Relaxed structures: Ag2CuAl

In Ag2CuAl, every Ag atom was replaced by Pt or Au. Each began in the structure of Ag2CuAl, and the atoms and the lattice relaxed within its symmetry.

Ag2CuAl (I-4m2), relaxed in PBE (GPAW):
{"group": "I-4m2", "cell": {"a": 3.921, "c": 8.135}, "sites": [["Ag", "2a", 0, 0, 0], ["Ag", "2d", 0, 0.5, 0.75], ["Al", "2c", 0, 0.5, 0.25], ["Cu", "2b", 0, 0, 0.5]]}

Ag2CuAl (I-4m2), relaxed in r2SCAN+rVV10 (VASP):
{"group": "I-4m2", "cell": {"a": 3.876, "c": 7.964}, "sites": [["Ag", "2a", 0, 0, 0], ["Ag", "2d", 0, 0.5, 0.75], ["Al", "2c", 0, 0.5, 0.25], ["Cu", "2b", 0, 0, 0.5]]}

Pt2CuAl (I-4m2), unstable to distortion according to a learned potential, relaxed in PBE (GPAW):
{"group": "I-4m2", "cell": {"a": 3.793, "c": 8.02}, "sites": [["Al", "2c", 0, 0.5, 0.25], ["Cu", "2b", 0, 0, 0.5], ["Pt", "2a", 0, 0, 0], ["Pt", "2d", 0, 0.5, 0.75]]}

Au2CuAl (I-4m2), relaxed in PBE (GPAW):
{"group": "I-4m2", "cell": {"a": 3.863, "c": 8.446}, "sites": [["Al", "2c", 0, 0.5, 0.25], ["Au", "2a", 0, 0, 0], ["Au", "2d", 0, 0.5, 0.75], ["Cu", "2b", 0, 0, 0.5]]}

Au2CuAl (I-4m2), relaxed in r2SCAN+rVV10 (VASP):
{"group": "I-4m2", "cell": {"a": 3.807, "c": 8.285}, "sites": [["Al", "2c", 0, 0.5, 0.25], ["Au", "2a", 0, 0, 0], ["Au", "2d", 0, 0.5, 0.75], ["Cu", "2b", 0, 0, 0.5]]}

Pt2CuAl (I-4m2), held on the lattice of Ag2CuAl, relaxed in PBEsol (VASP):
{"group": "I-4m2", "cell": {"a": 3.854, "c": 7.976}, "sites": [["Al", "2c", 0, 0.5, 0.25], ["Cu", "2b", 0, 0, 0.5], ["Pt", "2a", 0, 0, 0], ["Pt", "2d", 0, 0.5, 0.75]]}

Pt2CuAl (I-4m2), held on the lattice of Ag2CuAl, relaxed in PBE (GPAW):
{"group": "I-4m2", "cell": {"a": 3.922, "c": 8.134}, "sites": [["Al", "2c", 0, 0.5, 0.25], ["Cu", "2b", 0, 0, 0.5], ["Pt", "2a", 0, 0, 0], ["Pt", "2d", 0, 0.5, 0.75]]}
